Relaxed structures: Ga2O3

A uniaxial stress strained Ga2O3 along [0001]. Positive strain is tensile. The atoms and the rest of the lattice relaxed, so that the only stress is the imposed one.

Ga2O3 (R-3c), -1.2% uniaxial strain along [0001], relaxed in PBE (VASP):
{"group": "R-3c", "cell": {"a": 5.08, "c": 13.479}, "sites": [["Ga", "12c", 0, 0, 0.1435], ["O", "18e", 0, 0.3029, 0.75]]}

Ga2O3 (R-3c), +1.2% uniaxial strain along [0001], relaxed in PBE (VASP):
{"group": "R-3c", "cell": {"a": 5.053, "c": 13.807}, "sites": [["Ga", "12c", 0, 0, 0.1446], ["O", "18e", 0, 0.3033, 0.75]]}

Ga2O3 (R-3c), +2.4% uniaxial strain along [0001], relaxed in PBE (VASP):
{"group": "R-3c", "cell": {"a": 5.04, "c": 13.97}, "sites": [["Ga", "12c", 0, 0, 0.1451], ["O", "18e", 0, 0.3035, 0.25]]}

Ga2O3 (R-3c), +2.4% uniaxial strain along [0001], other dimensions held, relaxed in PBE (VASP):
{"group": "R-3c", "cell": {"a": 5.066, "c": 13.97}, "sites": [["Ga", "12c", 0, 0, 0.1449], ["O", "18e", 0, 0.3034, 0.25]]}
